Tetragonal SrMg2Zn2 from first principles

The starting structure is a calculated one from the Open Quantum Materials Database.

r2SCAN: meta-GGA DFT (our DFT code), gave the structure
PBEsol: plane-wave DFT (our DFT code), relaxed for itself
PET-MAD-S 1.6: machine-learned potential, relaxed for itself

Computing times, on virtual CPUs of a shared AMD EPYC server
Method | k-points | One run
r2SCAN (our DFT code) | 9×9×9 | 31 s on 1 CPU
PBEsol (our DFT code) | 9×9×9 | 19 s on 1 CPU
MS2 (GPAW) | 9×9×9 | not given
MS-B86bl (VASP) | 9×9×9 | not given
HISS (our DFT code) | 7×7×7 | 44 s on 4 CPUs
HSE06 (our DFT code) | 7×7×7 | 41 s on 4 CPUs
PET-MAD-S 1.6 | n/a | under 1 s on 1 CPU
One run is the wall time to compute the 5-atom cell from scratch, at fixed geometry with those k-points, plus any analysis of its bands, orbitals and charges, which differs between methods.

The plasma energy is the unscreened one, from the bands' slopes on the Fermi surface, which was sampled on a fine grid of its own, and not on the k-mesh. It is not the plasmon's energy, which is shifted by transitions between bands. Among metals that have been measured, Drude fits to optical data mostly come within 10% of such values for simple and noble metals. They are up to about 40% lower for transition metals and their compounds, and lower still for strongly correlated ones. The mean over directions is a root mean square. The resistivity is only the part that phonons cause in a perfect, ordered crystal, by the Boltzmann equation with harmonic phonons and no thermal expansion. In tests, half of 74 compounds measured 1.1 to 2 times r2SCAN's value, or 1.2 to 2.1 times PBEsol's, in part from their defects. A quarter measured more, carbides often several times as much, and a few about a third less than was computed. The mean over directions is the inverse of the mean conductivity, and is near a polycrystal's value.

Property | r2SCAN | PBEsol | PET-MAD-S 1.6
Formation energy (eV/atom) | −0.177 | −0.155 | −0.206
Volume per atom (Å³) | 24.01 | 23.44 | 23.88
Resistivity from phonons at 300 K (mean over directions), in μΩ cm | 10.2 | 10.3 | n/a
Drude plasma energy (mean over directions), in eV | 6.54 | 6.36 | n/a

It has no band gap in r2SCAN. It has none in HISS or HSE06 either.

At 0 K, r2SCAN finds no imaginary vibration in a supercell of 135 atoms.

Tetragonal, I4/mmm (No. 139), with a = 4.458 Å, c = 12.083 Å
Mg 4d (0, 1/2, 1/4)
Zn 4e (0, 0, 0.3952)
Sr 2a (0, 0, 0)